Relaxed structures: Pt3ZnO6

In Pt3ZnO6, one Pt atom in 12 (6-fold site) was replaced by Co or Cu. All runs used one cell of 40 atoms, in which the atoms and the lattice relaxed.

Pt3ZnO6 (Cmmm), relaxed in PBE:
{"group": "Cmmm", "cell": {"a": 7.183, "b": 10.03, "c": 3.212}, "sites": [["O", "4j", 0, 0.3506, 0.5], ["O", "8p", 0.21, 0.1279, 0], ["Pt", "2a", 0, 0, 0], ["Pt", "4f", 0.25, 0.25, 0.5], ["Zn", "2b", 0, 0.5, 0]]}

Co substituting for Pt (6-fold site) in Pt3ZnO6 (Cmmm), 1 in 12, spin-polarized, relaxed in PBE:
{"group": "C2/m", "cell": {"a": 12.337, "b": 12.606, "c": 7.195, "beta": 125.66}, "sites": [["Co", "2b", 0, 0.5, 0], ["O", "4i", 0.0925, 0.5, 0.3365], ["O", "4i", 0.1007, 0, 0.3504], ["O", "8j", 0.1001, 0.2513, 0.3497], ["O", "8j", 0.1188, 0.3823, 0.0764], ["O", "8j", 0.1214, 0.1268, 0.0792], ["O", "8j", 0.1236, 0.3757, 0.6625], ["O", "8j", 0.124, 0.1252, 0.6624], ["Pt", "2a", 0, 0, 0], ["Pt", "2c", 0, 0, 0.5], ["Pt", "2d", 0, 0.5, 0.5], ["Pt", "4g", 0, 0.2546, 0], ["Pt", "4h", 0, 0.2507, 0.5], ["Pt", "8j", 0.2489, 0.3762, 0.9999], ["Zn", "8j", 0.2433, 0.3775, 0.4867]]}
